Computed properties of RbRhS2 (R3m)

The starting structure is a calculated one from the Alexandria database (agm005113708).

Method
Structure relaxed by r2SCAN in the program VASP. Also run on that structure: the hybrid HSE06 (VASP).

Computing times, on virtual CPUs of a shared Intel Xeon server
Method | k-points | One run
r2SCAN (VASP) | 10×10×10 | not given
SCAN (VASP) | 10×10×10 | not given
MS1 (VASP) | 10×10×10 | not given
HSE06 (VASP) | 6×6×6 | not given
DD-r2SCANH (VASP) | 6×6×6 | not given
RPA@r2SCAN (VASP) | n/a | not given
PBEsol+DMFT (w2dynamics) | 10×10×10 | 4.2 min on 8 CPUs
One run is the wall time to compute the 4-atom cell from scratch, at fixed geometry with those k-points, plus any analysis of its bands, orbitals and charges, which differs between methods. One run of DD-r2SCANH (VASP) leaves out the run for its permittivity. The RPA's time for a cell covers about twenty starts of its program, on the primitive cell and several k-meshes, which count as one run. DMFT's k-points and times are for primitive cells, which can have fewer atoms, and one run covers its bands and all the iterations of its loop.

The formation energy's elemental references include the S8 molecule. A mobility here is the drift mobility that phonons alone allow, with no impurities, defects or alloy disorder; a Hall mobility can be 0.6 to 2 times that. It is from the Boltzmann equation at the r2SCAN geometry, with bands fitted to a separate HSE06 run and spin–orbit coupling added. The phonons and couplings are PBEsol's, as the program for them takes no meta-GGA. The phonons are adjusted to match the speeds of sound and zone-centre vibrations of r2SCAN (VASP), and PBEsol's permittivity is lowered by a rule tuned to measured ones. In tests with r2SCAN the mobility was 0.7 to 1.2 times the highest measured one for the purest crystals (Si, Ge, GaAs and InP). Across 33 crystals this ratio was typically 1.3, as it was with PBEsol, and between 0.8 and 5 in four cases out of five. A change of under about 10% can be numerical. For holes, two kinds of valley lie so close in energy that HSE06's usual error could change the mobility greatly.

Structure
Trigonal, R3m (No. 160, hexagonal axes), with a = 3.692 Å, c = 21.540 Å
S 3a (0, 0, 0.4442), 3a (0, 0, 0.2171)
Rb 3a (0, 0, 0.9996)
Rh 3a (0, 0, 0.8301)

Properties
Property | r2SCAN | HSE06
Band gap (eV) | 1.33 | 2.24
Formation energy (eV/atom) | −0.905 | n/a
Volume per atom (Å³) | 21.19 | n/a
Electron mobility at 300 K (mean over directions), in cm²/(V s) | 108 | n/a

In r2SCAN the gap is indirect; the valence edge is mainly Rh d and S p; the conduction edge is mainly Rh d. Local-orbital vdW-DF2 in the program SIESTA disagrees on the volume per atom, giving 23.50 Å³. Dynamical mean-field theory (PBEsol+DMFT in w2dynamics; U = 4.5 eV and J = 0.67 eV on Rh d; a static U of 3 eV on S p) describes the paramagnet at 600 K. Such results depend on U and J, and a gap is typically 0.6 eV off. The paramagnet is an insulator, whose states are 50% Rh d just below the gap and 47% just above. It has a gap of about 1.5 eV and no large unscreened d moment.

Stability
At 0 K, r2SCAN finds no imaginary vibration at the zone centre. The RPA's numerical error is about 5 meV per atom in a crystal with a clear gap and 15 in one without, or at times three times that, so it doesn't resolve smaller differences. In RPA@r2SCAN (VASP), at the r2SCAN geometry, this crystal's formation energy from the elements is −0.939 eV/atom.